Relaxed structures: Hf6RhSn2

One point defect at a time was put into Hf6RhSn2: Sn vacancy; Hf-on-Sn antisite; Sn-on-Hf antisite (13-fold site). The perfect cell has 27 atoms. Its lattice was held, and the atoms relaxed.

A neutral Sn vacancy in Hf6RhSn2 (P-62m), 27-atom cell, relaxed in r2SCAN:
{"group": "P-6", "cell": {"a": 7.973, "c": 10.344}, "sites": [["Hf", "3j", 0.2496, 0.2387, 0], ["Hf", "3k", 0.4039, 0.015, 0.5], ["Hf", "6l", 0.0001, 0.7464, 0.3305], ["Hf", "6l", 0.03, 0.4185, 0.154], ["Rh", "1b", 0, 0, 0.5], ["Rh", "2g", 0, 0, 0.1727], ["Sn", "1e", "2/3", "1/3", 0], ["Sn", "2h", "1/3", "2/3", 0.34], ["Sn", "2i", "2/3", "1/3", 0.3163]]}

A neutral Sn vacancy in Hf6RhSn2 (P-62m), 27-atom cell, relaxed in PBEsol:
{"group": "P-6", "cell": {"a": 7.917, "c": 10.25}, "sites": [["Hf", "3j", 0.2526, 0.2431, 0], ["Hf", "3k", 0.4032, 0.0157, 0.5], ["Hf", "6l", 0.0001, 0.7454, 0.3302], ["Hf", "6l", 0.0293, 0.4171, 0.1541], ["Rh", "1b", 0, 0, 0.5], ["Rh", "2g", 0, 0, 0.1707], ["Sn", "1e", "2/3", "1/3", 0], ["Sn", "2h", "1/3", "2/3", 0.3408], ["Sn", "2i", "2/3", "1/3", 0.3163]]}

A neutral Hf-on-Sn antisite in Hf6RhSn2 (P-62m), 27-atom cell, relaxed in r2SCAN:
{"group": "P-6", "cell": {"a": 7.973, "c": 10.344}, "sites": [["Hf", "1c", "1/3", "2/3", 0], ["Hf", "3j", 0.0007, 0.7493, 0], ["Hf", "3k", 0.0131, 0.4035, 0.5], ["Hf", "6l", 0.0002, 0.7471, 0.3336], ["Hf", "6l", 0.4001, 0.0106, 0.1654], ["Rh", "1b", 0, 0, 0.5], ["Rh", "2g", 0, 0, 0.1708], ["Sn", "1e", "2/3", "1/3", 0], ["Sn", "2h", "1/3", "2/3", 0.3204], ["Sn", "2i", "2/3", "1/3", 0.341]]}

A neutral Hf-on-Sn antisite in Hf6RhSn2 (P-62m), 27-atom cell, relaxed in PBEsol:
{"group": "P-6", "cell": {"a": 7.917, "c": 10.25}, "sites": [["Hf", "1c", "1/3", "2/3", 0], ["Hf", "3j", 0.0004, 0.7476, 0], ["Hf", "3k", 0.0125, 0.4022, 0.5], ["Hf", "6l", 0.0001, 0.7457, 0.3338], ["Hf", "6l", 0.398, 0.0096, 0.1656], ["Rh", "1b", 0, 0, 0.5], ["Rh", "2g", 0, 0, 0.1708], ["Sn", "1e", "2/3", "1/3", 0], ["Sn", "2h", "1/3", "2/3", 0.3213], ["Sn", "2i", "2/3", "1/3", 0.3405]]}

A neutral Sn-on-Hf antisite (13-fold site) in Hf6RhSn2 (P-62m), 27-atom cell, relaxed in r2SCAN:
{"group": "Amm2", "cell": {"a": 10.344, "b": 13.809, "c": 7.973}, "sites": [["Hf", "2b", 0.5, 0, 0.7492], ["Hf", "4c", 0.1591, 0, 0.7416], ["Hf", "4c", 0.3361, 0, 0.3982], ["Hf", "4d", 0, 0.2005, 0.8067], ["Hf", "4e", 0.5, 0.123, 0.1253], ["Hf", "8f", 0.167, 0.1265, 0.1269], ["Hf", "8f", 0.3331, 0.1969, 0.8034], ["Rh", "2a", 0, 0, 0.997], ["Rh", "4c", 0.3284, 0, 0.9969], ["Sn", "2a", 0, 0, 0.3805], ["Sn", "4e", 0.5, 0.167, 0.5007], ["Sn", "8f", 0.1707, 0.1703, 0.5034]]}

A neutral Sn-on-Hf antisite (13-fold site) in Hf6RhSn2 (P-62m), 27-atom cell, relaxed in PBEsol:
{"group": "Amm2", "cell": {"a": 10.25, "b": 13.713, "c": 7.917}, "sites": [["Hf", "2b", 0.5, 0, 0.7466], ["Hf", "4c", 0.1593, 0, 0.7404], ["Hf", "4c", 0.3358, 0, 0.3971], ["Hf", "4d", 0, 0.1999, 0.8069], ["Hf", "4e", 0.5, 0.1239, 0.1262], ["Hf", "8f", 0.1671, 0.1269, 0.1279], ["Hf", "8f", 0.3333, 0.1962, 0.804], ["Rh", "2a", 0, 0, 0.9965], ["Rh", "4c", 0.3293, 0, 0.9964], ["Sn", "2a", 0, 0, 0.3808], ["Sn", "4e", 0.5, 0.1671, 0.5004], ["Sn", "8f", 0.1709, 0.1704, 0.5035]]}
